Relaxed structures: MoSTe

In MoSTe, one S atom in 8 was replaced by As, Se or Br. All runs used one cell of 24 atoms, in which the atoms and the lattice relaxed.

As substituting for S in MoSTe (P-3m1), 1 in 8, relaxed in PBE+D3(BJ) (GPAW):
{"group": "P3m1", "cell": {"a": 6.658, "c": 12.811}, "sites": [["As", "1a", 0, 0, 0.9007], ["Mo", "1a", 0, 0, 0.2258], ["Mo", "1b", "1/3", "2/3", 0.7747], ["Mo", "3d", 0.3374, 0.1687, 0.7745], ["Mo", "3d", 0.5001, 0.0001, 0.2243], ["S", "1b", "1/3", "2/3", 0.11], ["S", "3d", 0.0001, 0.5001, 0.8879], ["S", "3d", 0.331, 0.1655, 0.1103], ["Te", "1a", 0, 0, 0.6292], ["Te", "1b", "1/3", "2/3", 0.373], ["Te", "3d", 0.0017, 0.5008, 0.6247], ["Te", "3d", 0.3338, 0.1669, 0.3738]]}

Se substituting for S in MoSTe (P-3m1), 1 in 8, relaxed in PBE+D3(BJ) (GPAW):
{"group": "P3m1", "cell": {"a": 6.645, "c": 12.959}, "sites": [["Mo", "1a", 0, 0, 0.227], ["Mo", "1b", "1/3", "2/3", 0.7717], ["Mo", "3d", 0.0002, 0.5001, 0.2271], ["Mo", "3d", 0.3374, 0.1687, 0.7718], ["S", "1b", "1/3", "2/3", 0.1128], ["S", "3d", 0.0003, 0.5001, 0.8859], ["S", "3d", 0.3339, 0.1669, 0.1131], ["Se", "1a", 0, 0, 0.8982], ["Te", "1a", 0, 0, 0.6275], ["Te", "1b", "1/3", "2/3", 0.374], ["Te", "3d", 0.0005, 0.5002, 0.6243], ["Te", "3d", 0.3331, 0.1665, 0.374]]}

Br substituting for S in MoSTe (P-3m1), 1 in 8, spin-polarized, relaxed in PBE+D3(BJ) (GPAW):
{"group": "P3m1", "cell": {"a": 6.642, "c": 12.986}, "sites": [["Br", "1a", 0, 0, 0.9017], ["Mo", "1a", 0, 0, 0.2269], ["Mo", "1b", "1/3", "2/3", 0.7706], ["Mo", "3d", 0.0001, 0.5, 0.2272], ["Mo", "3d", 0.346, 0.173, 0.772], ["S", "1b", "1/3", "2/3", 0.1133], ["S", "3d", 0.0015, 0.5007, 0.8857], ["S", "3d", 0.3344, 0.1672, 0.1136], ["Te", "1a", 0, 0, 0.6289], ["Te", "1b", "1/3", "2/3", 0.3743], ["Te", "3d", 0.3329, 0.1664, 0.3743], ["Te", "3d", 0.5003, 0.0005, 0.622]]}
